Crystal record: La2CuAgPt4Zn4 (P2/m)

La2CuAgPt4Zn4 was built from LaAg3Al2 (P6/mmm) by replacing 66.7% of the Ag by Pt in an ordered pattern, then replacing Al by Zn, then replacing 50% of the Ag by Cu in an ordered pattern.

The geometry is from r2SCAN (500 eV cutoff) under symmetry constraints. Values from the hybrid HSE06 and PBEsol follow a separate relaxation.

Computing times, on virtual CPUs of a shared AMD EPYC server
Method | k-points | One run
r2SCAN | 6×6×4 | 2.1 min on 1 CPU
PBEsol | 6×6×4 | 75 s on 1 CPU
r2SCAN+SOC | 6×6×4 | 2.5 min on 8 CPUs
HSE06 | 6×6×4 | 92 s on 8 CPUs
One run is the wall time to compute the 12-atom cell from scratch, at fixed geometry with those k-points, plus any analysis of its bands, orbitals and charges, which differs between methods.

HSE06 tends to make a metal's bands too wide and its moments too large, so a GGA is often nearer to measurement. The density of states is a broadened average over interpolated bands, and can be 20% or more from the value at the Fermi level itself.

Property | Method and value
Formation energy (eV/atom) | r2SCAN gives −0.703, HSE06 gives −0.735, PBEsol gives −0.631
Volume per atom (Å³) | r2SCAN gives 17.95, HSE06 gives 18.17, PBEsol gives 17.55
Bulk modulus (GPa) | PBEsol gives 138
Density of states within 0.4 eV of E_F (states/eV per atom) | r2SCAN gives 0.42, HSE06 gives 0.36, PBEsol gives 0.43
Shear modulus (GPa) | PBEsol gives 61
Debye temperature from elasticity (K) | PBEsol gives 291

It has no band gap in r2SCAN. It has none in HSE06 either. The machine-learned potential SevenNet-0 disagrees on the shear modulus, giving 34 GPa.

At 0 K, r2SCAN finds a vibration that is very soft or unstable.

data_La2CuAgPt4Zn4
_symmetry_space_group_name_H-M 'P2/m'
_symmetry_Int_Tables_number 10
_cell_length_a 5.452
_cell_length_b 8.131
_cell_length_c 5.515
_cell_angle_alpha 90
_cell_angle_beta 118.26
_cell_angle_gamma 90
loop_
_atom_site_label
_atom_site_fract_x
_atom_site_fract_y
_atom_site_fract_z
Zn1 0.6552 0.2549 0.3354
Pt1 0.5 0.5 0
Pt2 0.5 0 0
Cu1 0.5 0.5 0.5
Pt3 0.5 0 0.5
Pt4 0 0.5 0.5
Ag1 0 0 0.5
La1 0 0.2553 0